Relaxed structures: MgZnO2

One point defect at a time was put into MgZnO2: Mg vacancy (site 1 of 2); Zn interstitial; H interstitial. The perfect cell has 32 atoms. Its lattice was held, and the atoms relaxed.

MgZnO2 (Pmc21), relaxed in r2SCAN+rVV10:
{"group": "Pmc2_1", "cell": {"a": 3.254, "b": 11.227, "c": 5.136}, "sites": [["Mg", "2a", 0, 0.1674, 0.9988], ["Mg", "2b", 0.5, 0.0839, 0.5007], ["O", "2a", 0, 0.1653, 0.3835], ["O", "2a", 0, 0.3336, 0.8818], ["O", "2b", 0.5, 0.0836, 0.8861], ["O", "2b", 0.5, 0.4157, 0.3798], ["Zn", "2a", 0, 0.3329, 0.4964], ["Zn", "2b", 0.5, 0.4177, 0.9941]]}

A neutral Mg vacancy (site 1 of 2) in MgZnO2 (Pmc21), 32-atom cell, spin-polarized, relaxed in r2SCAN:
31
Lattice="3.2604 0 5.1528 -3.2604 0 5.1528 0 -11.2524 0" pbc="T T T"
O 0 -3.761 1.973
O 0 -9.34 2.08
Zn 0 -7.495 2.532
Zn -1.627 -4.7 2.574
Zn 1.627 -4.7 2.574
Mg 0 -1.877 2.569
O -1.356 -10.434 4.461
O 1.356 -10.434 4.461
O 0 -7.407 4.528
O 0 -1.941 4.542
O -1.635 -4.674 4.556
O 1.635 -4.674 4.556
Mg -1.608 -0.99 5.148
Mg 1.608 -0.99 5.148
Mg 0 -9.248 5.161
Zn -1.635 -6.543 5.164
Zn 1.635 -6.543 5.164
Zn 0 -3.778 5.167
O 0 -9.365 7.117
O -1.61 -6.567 7.134
O 1.61 -6.567 7.134
O 0 -3.764 7.146
O -1.625 -0.956 7.115
O 1.625 -0.956 7.115
Mg -1.632 -10.306 7.662
Mg 1.632 -10.306 7.662
Mg 0 -1.884 7.718
Zn 0 -7.542 7.789
O 0 -7.339 9.697
O 0 -1.861 9.694
Zn 0 -3.736 10.298

A neutral Mg vacancy (site 1 of 2) in MgZnO2 (Pmc21), 32-atom cell, spin-polarized, relaxed in PBEsol:
31
Lattice="3.2636 0 5.1595 -3.2636 0 5.1595 0 -11.2479 0" pbc="T T T"
O 0 -3.774 1.977
O 0 -9.337 2.136
Zn 0 -7.495 2.529
Zn -1.628 -4.705 2.577
Zn 1.628 -4.705 2.577
Mg 0 -1.878 2.582
O -1.414 -10.42 4.485
O 1.414 -10.42 4.485
O 0 -7.389 4.525
O -1.633 -4.668 4.556
O 1.633 -4.668 4.556
O 0 -1.939 4.561
Mg 0 -9.266 5.132
Zn -1.64 -6.544 5.156
Zn 1.64 -6.544 5.156
Zn 0 -3.77 5.174
Mg -1.619 -0.98 5.163
Mg 1.619 -0.98 5.163
O 0 -9.345 7.104
O -1.618 -6.563 7.123
O 1.618 -6.563 7.123
O -1.625 -0.962 7.138
O 1.625 -0.962 7.138
O 0 -3.784 7.151
Mg -1.62 -10.298 7.69
Mg 1.62 -10.298 7.69
Mg 0 -1.894 7.736
Zn 0 -7.538 7.778
O 0 -7.297 9.672
O 0 -1.884 9.718
Zn 0 -3.742 10.316

A neutral Mg vacancy (site 1 of 2) in MgZnO2 (Pmc21), 32-atom cell, spin-polarized, relaxed in r2SCAN+rVV10:
31
Lattice="3.2538 0 5.136 -3.2538 0 5.136 0 -11.2273 0" pbc="T T T"
O 0 -3.755 1.97
O 0 -9.318 2.054
Zn 0 -7.478 2.517
Zn -1.624 -4.691 2.567
Zn 1.624 -4.691 2.567
Mg 0 -1.874 2.558
O -1.36 -10.402 4.445
O 1.36 -10.402 4.445
O 0 -7.386 4.507
O -1.633 -4.667 4.545
O 1.633 -4.667 4.545
O 0 -1.936 4.528
Mg 0 -9.222 5.141
Zn 0 -3.771 5.15
Mg -1.606 -0.984 5.127
Mg 1.606 -0.984 5.127
Zn -1.631 -6.532 5.15
Zn 1.631 -6.532 5.15
O 0 -9.341 7.092
O -1.602 -6.553 7.116
O 1.602 -6.553 7.116
O 0 -3.758 7.125
O -1.622 -0.954 7.092
O 1.622 -0.954 7.092
Mg -1.628 -10.28 7.631
Mg 1.628 -10.28 7.631
Mg 0 -1.88 7.689
Zn 0 -7.528 7.776
O 0 -7.34 9.683
O 0 -1.859 9.662
Zn 0 -3.728 10.265

A neutral Zn interstitial in MgZnO2 (Pmc21), 32-atom cell, relaxed in r2SCAN:
33
Lattice="3.2604 0 5.1528 -3.2604 0 5.1528 0 -11.2524 0" pbc="T T T"
O 0.003 -9.343 1.923
O -0.115 -3.692 2.466
Mg 0.013 -1.672 2.477
Zn 0.033 -7.504 2.567
Zn -1.63 -5.019 2.99
O 1.63 -4.848 4.246
O -0.033 -1.573 4.403
O -1.63 -10.153 4.502
O 1.63 -10.187 4.497
O -0.004 -7.452 4.527
Zn 0.086 -3.567 4.573
O -1.63 -4.58 4.904
Mg 0.007 -9.304 5.113
Zn 1.63 -6.516 5.126
Mg -1.63 -0.762 5.067
Mg 1.63 -0.818 5.066
Zn -1.63 -6.594 5.152
Zn 1.63 -3.386 6.342
O -1.63 -0.817 7.024
O 1.63 -0.791 7.038
O -0.003 -9.343 7.076
O -1.63 -6.606 7.074
O 1.63 -6.603 7.119
Zn -1.63 -4.678 7.401
O 0.115 -3.692 7.619
Mg -0.013 -1.672 7.629
Mg -1.63 -10.216 7.689
Mg 1.63 -10.195 7.697
Zn -0.033 -7.504 7.72
O 0.033 -1.573 9.555
O 0.004 -7.452 9.679
Zn -0.086 -3.567 9.726
Mg -0.007 -9.304 10.266

A neutral Zn interstitial in MgZnO2 (Pmc21), 32-atom cell, relaxed in PBEsol:
33
Lattice="3.2636 0 5.1595 -3.2636 0 5.1595 0 -11.2479 0" pbc="T T T"
O 0.007 -9.332 1.928
O -0.11 -3.719 2.455
Mg 0.008 -1.687 2.457
Zn 0.033 -7.502 2.579
Zn -1.632 -5.037 2.979
O 1.632 -4.794 4.329
O -0.032 -1.583 4.397
O 1.632 -10.18 4.503
O -1.632 -10.14 4.51
O -0.003 -7.429 4.536
Zn 0.041 -3.556 4.571
O -1.632 -4.588 4.893
Mg 0.008 -9.289 5.122
Zn 1.632 -6.507 5.139
Mg -1.632 -0.76 5.064
Mg 1.632 -0.819 5.068
Zn -1.632 -6.584 5.174
Zn 1.632 -3.412 6.32
O -1.632 -0.822 7.024
O 1.632 -0.778 7.042
O -0.007 -9.332 7.087
O -1.632 -6.594 7.102
O 1.632 -6.625 7.124
Zn -1.632 -4.683 7.462
O 0.11 -3.719 7.615
Mg -0.008 -1.687 7.617
Mg -1.632 -10.216 7.698
Mg 1.632 -10.181 7.708
Zn -0.033 -7.502 7.739
O 0.032 -1.583 9.557
O 0.003 -7.429 9.695
Zn -0.041 -3.556 9.73
Mg -0.008 -9.289 10.282

A neutral Zn interstitial in MgZnO2 (Pmc21), 32-atom cell, relaxed in r2SCAN+rVV10:
33
Lattice="3.2538 0 5.136 -3.2538 0 5.136 0 -11.2273 0" pbc="T T T"
O 0.002 -9.321 1.918
O -0.118 -3.688 2.459
Mg 0.013 -1.672 2.464
Zn 0.033 -7.485 2.559
Zn -1.627 -5.011 2.994
O 1.627 -4.836 4.22
O -0.032 -1.572 4.388
O 1.627 -10.164 4.481
O -1.627 -10.128 4.489
O -0.001 -7.432 4.514
Zn 0.088 -3.561 4.559
O -1.627 -4.566 4.908
Mg -1.627 -0.761 5.048
Mg 1.627 -0.816 5.047
Mg 0.008 -9.281 5.096
Zn -1.627 -6.584 5.134
Zn 1.627 -6.492 5.114
Zn 1.627 -3.387 6.323
O -1.627 -0.817 7
O 1.627 -0.791 7.014
O -0.002 -9.321 7.054
O -1.627 -6.593 7.051
O 1.627 -6.586 7.099
Zn -1.627 -4.663 7.355
O 0.118 -3.688 7.595
Mg -0.013 -1.672 7.6
Mg -1.627 -10.193 7.661
Mg 1.627 -10.173 7.671
Zn -0.033 -7.485 7.695
O 0.032 -1.572 9.524
O 0.001 -7.432 9.65
Zn -0.088 -3.561 9.695
Mg -0.008 -9.281 10.232

A neutral H interstitial in MgZnO2 (Pmc21), 32-atom cell, relaxed in r2SCAN:
33
Lattice="3.2604 0 5.1528 -3.2604 0 5.1528 0 -11.2524 0" pbc="T T T"
O -0.004 -9.599 1.826
O 0.001 -3.781 1.948
H -0.017 -8.641 1.978
Mg -0.001 -1.927 2.539
Zn 0.007 -6.818 2.937
O -1.596 -10.382 4.521
O 1.593 -10.381 4.52
O -1.637 -4.725 4.519
O 1.638 -4.726 4.52
O -0.001 -1.9 4.504
O 0.002 -7.534 4.697
Zn 0 -3.794 5.087
Mg -1.62 -1.017 5.127
Mg 1.619 -1.017 5.126
Mg -0.001 -9.422 5.172
Zn -1.692 -6.574 5.203
Zn 1.697 -6.574 5.205
O 0.002 -3.73 7.065
O -1.634 -0.989 7.101
O 1.632 -0.991 7.1
O -0.001 -9.459 7.161
O -1.607 -6.578 7.161
O 1.619 -6.583 7.163
Mg -1.602 -10.41 7.717
Mg 1.597 -10.414 7.719
Zn 0.003 -7.537 7.742
Zn 1.586 -4.651 7.69
Zn -1.583 -4.648 7.691
Mg -0.001 -1.906 7.7
O 0.002 -7.584 9.727
O -0.001 -1.88 9.669
Mg -0.001 -9.474 10.111
Zn 0.001 -3.779 10.276

A neutral H interstitial in MgZnO2 (Pmc21), 32-atom cell, relaxed in PBEsol:
33
Lattice="3.2636 0 5.1595 -3.2636 0 5.1595 0 -11.2479 0" pbc="T T T"
O -0.008 -9.578 1.831
O 0.003 -3.798 1.943
H -0.031 -8.607 1.987
Mg -0.001 -1.938 2.542
Zn 0.011 -6.792 2.948
O -1.598 -10.376 4.532
O 1.592 -10.376 4.529
O -1.638 -4.724 4.52
O 1.641 -4.724 4.52
O -0.001 -1.91 4.512
O 0.004 -7.517 4.702
Zn 0.002 -3.798 5.091
Mg -1.622 -1.021 5.135
Mg 1.62 -1.02 5.133
Mg -0.002 -9.411 5.181
Zn -1.693 -6.568 5.209
Zn 1.702 -6.568 5.211
O 0.004 -3.747 7.068
O -1.637 -0.991 7.113
O 1.634 -0.995 7.111
O -0.003 -9.447 7.174
O -1.608 -6.584 7.165
O 1.625 -6.592 7.168
Mg -1.61 -10.4 7.727
Mg 1.599 -10.407 7.73
Zn -1.583 -4.653 7.7
Zn 1.59 -4.658 7.7
Mg -0.002 -1.914 7.71
Zn 0.006 -7.533 7.755
O 0.004 -7.567 9.736
O -0.001 -1.889 9.683
Mg -0.003 -9.465 10.126
Zn 0.002 -3.781 10.287

A neutral H interstitial in MgZnO2 (Pmc21), 32-atom cell, relaxed in r2SCAN+rVV10:
33
Lattice="3.2538 0 5.136 -3.2538 0 5.136 0 -11.2273 0" pbc="T T T"
O -0.004 -9.564 1.82
O 0.001 -3.777 1.942
H -0.015 -8.602 1.958
Mg -0.001 -1.925 2.527
Zn 0.006 -6.794 2.94
O -1.591 -10.36 4.508
O 1.588 -10.36 4.507
O -1.634 -4.719 4.503
O 1.635 -4.719 4.505
O -0.001 -1.899 4.489
O 0.002 -7.518 4.693
Zn 0 -3.789 5.066
Mg -1.616 -1.017 5.108
Mg 1.615 -1.016 5.107
Mg -0.001 -9.402 5.158
Zn -1.692 -6.561 5.189
Zn 1.696 -6.561 5.191
O 0.002 -3.722 7.039
O -0.001 -9.438 7.142
O -1.607 -6.567 7.142
O 1.616 -6.572 7.144
O -1.632 -0.986 7.077
O 1.63 -0.987 7.076
Mg -1.603 -10.383 7.69
Mg 1.598 -10.386 7.692
Zn 0.003 -7.52 7.716
Zn -1.578 -4.64 7.663
Zn 1.581 -4.643 7.662
Mg -0.001 -1.9 7.673
O 0 -1.879 9.637
O 0.002 -7.568 9.697
Mg -0.001 -9.455 10.074
Zn 0.001 -3.774 10.24
